Orthorhombic Mn2FePd3 from first principles

This crystal was built from Mn2FeNi3 (Pmmm; itself made from NiMn by substitution) by replacing Ni by Pd.

Method
We optimised the atoms and lattice with plane-wave PBEsol in VASP, keeping the symmetry. We then ran LAK (VASP) on the result.

Computing times, on virtual CPUs of a shared server
Method | k-points | One run
PBEsol (VASP) | 15×10×5 | 2.6 min on 6 CPUs
LAK (VASP) | 15×10×5 | 21 min on 8 CPUs
One run is the wall time to compute the 6-atom cell from scratch, at fixed geometry with those k-points, plus any analysis of its bands, orbitals and charges, which differs between methods.

The density of states is a broadened average over interpolated bands, and can be 20% or more from the value at the Fermi level itself. The formation energy's elemental references include antiferromagnetic fcc Mn. Bulk Mn2FePd3 was computed with parallel spins. At its relaxed geometry under PBEsol, one antiparallel start ends about 150 meV per magnetic atom lower, so the moment, gap and stability given are not the ground state's.

Structure
data_Mn2FePd3
_symmetry_space_group_name_H-M 'Pmmm'
_symmetry_Int_Tables_number 47
_cell_length_a 2.8
_cell_length_b 3.566
_cell_length_c 8.367
_cell_angle_alpha 90
_cell_angle_beta 90
_cell_angle_gamma 90
loop_
_atom_site_label
_atom_site_fract_x
_atom_site_fract_y
_atom_site_fract_z
Mn1 0 0 0.1714
Fe1 0 0 0.5
Pd1 0.5 0.5 0
Pd2 0.5 0.5 0.3376

Properties
Formation energy (eV/atom): PBEsol gives −0.040
Spin moment per atom (μB): PBEsol gives 1.95, LAK gives 2.04
Volume per atom (Å³): PBEsol gives 13.92
Density of states at E_F (states/eV per atom): PBEsol gives 0.73, LAK gives 0.42

It has no band gap in PBEsol, and the states at the Fermi level are mainly Fe d and Mn d. The machine-learned potential PET-OMat-S has no result, as it relaxes the parent to another structure.